Crystal record: CdHgBeZnS4 (Cm)

This crystal was built from CdHgZn2S4 (P3m1; itself made from ZnS by substitution) by replacing 50% of the Zn by Be in an ordered pattern.

Method
The geometry is from r2SCAN (VASP, 450 eV cutoff) under symmetry constraints. Single-point runs followed with the hybrid HSE06@PBE (GPAW). Values from PBE (GPAW) follow a separate relaxation.

Computing times, on virtual CPUs of a shared server
Method | k-points | One run
r2SCAN (VASP) | 3×3×2 | not given
r2SCAN (GPAW) | 3×3×2 | 15 min on 8 CPUs
PBE (GPAW) | 3×3×2 | 4.6 min on 8 CPUs
HSE06@PBE (GPAW) | 2×2×1 | 2.4 min on 6 CPUs
One run is the wall time to compute the 24-atom cell from scratch, at fixed geometry with those k-points, plus any analysis of its bands, orbitals and charges, which differs between methods.

Spin-orbit coupling is left out of the properties listed below, though the crystal holds Hg. The formation energy's elemental references include the S8 molecule.

Properties
Property | r2SCAN | HSE06@PBE | PBE
Band gap (eV) | 1.21 | 1.77 | 0.84
Formation energy (eV/atom) | −0.704 | n/a | −0.589
Volume per atom (Å³) | 21.04 | n/a | 21.54
Harmonic-mean electron mass (m_e) | 0.186 | n/a | n/a

In r2SCAN the gap is direct in this ordered cell; the valence edge is mainly S p; the conduction edge is mainly S s and Hg s.

Stability
At 0 K, the machine-learned potential PET-OMat-S+D3(BJ) finds no imaginary vibration at the zone centre.

Structure
Monoclinic, Cm (No. 8), with a = 6.685 Å, b = 11.582 Å, c = 13.048 Å, β = 90.1°
S 4b (0.489, 0.1776, 0.9430), 2a (0.022, 0, 0.9314), 4b (0.330, 0.3314, 0.4293), 2a (0.338, 0, 0.4291), 4b (0.157, 0.1554, 0.7119), 2a (0.690, 0, 0.7166), 4b (0.164, 0.1650, 0.1483), 2a (0.669, 0, 0.1621)
Zn 4b (0.499, 0.1691, 0.7663), 2a (0.670, 0, 0.9866)
Be 2a (0.007, 0, 0.7683), 4b (0.165, 0.1665, 0.9894)
Cd 4b (0.334, 0.3285, 0.2379), 2a (0.329, 0, 0.2378)
Hg 4b (0.164, 0.1638, 0.5209), 2a (0.672, 0, 0.5243)